Relaxed structures: CrO2

Films of CrO2 with (100) faces were cut to different thicknesses. Each has the bulk's composition, and bare surfaces. The in-plane lattice was held at the bulk's, and all atoms relaxed.

The (100) surface of CrO2 (P42/mnm), 4.4 Å film, spin-polarized, relaxed in PBEsol (VASP):
6
Lattice="4.3944 0 0 0 2.8899 0 0 0 16.9281" pbc="T T F"
O 0.794 0 6.53
Cr 0.214 1.445 7.416
O 3.387 0 8.03
O 1.19 1.445 8.898
Cr 2.411 0 9.512
O 2.991 1.445 10.398

The (100) surface of CrO2 (P42/mnm), 6.6 Å film, spin-polarized, relaxed in PBEsol (VASP):
9
Lattice="4.3944 0 0 0 2.8899 0 0 0 19.1264" pbc="T T F"
O 0.638 0 6.486
Cr 0.086 1.445 7.405
O 3.338 0 8.06
O 1.216 1.445 8.779
Cr 2.197 0 9.563
O 3.178 1.445 10.347
O 1.056 0 11.067
Cr 4.309 1.445 11.722
O 3.756 0 12.641

The (100) surface of CrO2 (P42/mnm), 11.0 Å film, spin-polarized, relaxed in PBEsol (VASP):
15
Lattice="4.3944 0 0 0 2.8899 0 0 0 23.523" pbc="T T F"
O 0.604 0 6.449
Cr 0.087 1.445 7.392
O 3.376 0 8.093
O 1.261 1.445 8.698
Cr 2.203 0 9.566
O 3.096 1.445 10.366
O 0.894 0 10.926
Cr 0 1.445 11.761
O 3.5 0 12.597
O 1.299 1.445 13.157
Cr 2.191 0 13.957
O 3.133 1.445 14.825
O 1.018 0 15.43
Cr 4.308 1.445 16.131
O 3.791 0 17.074
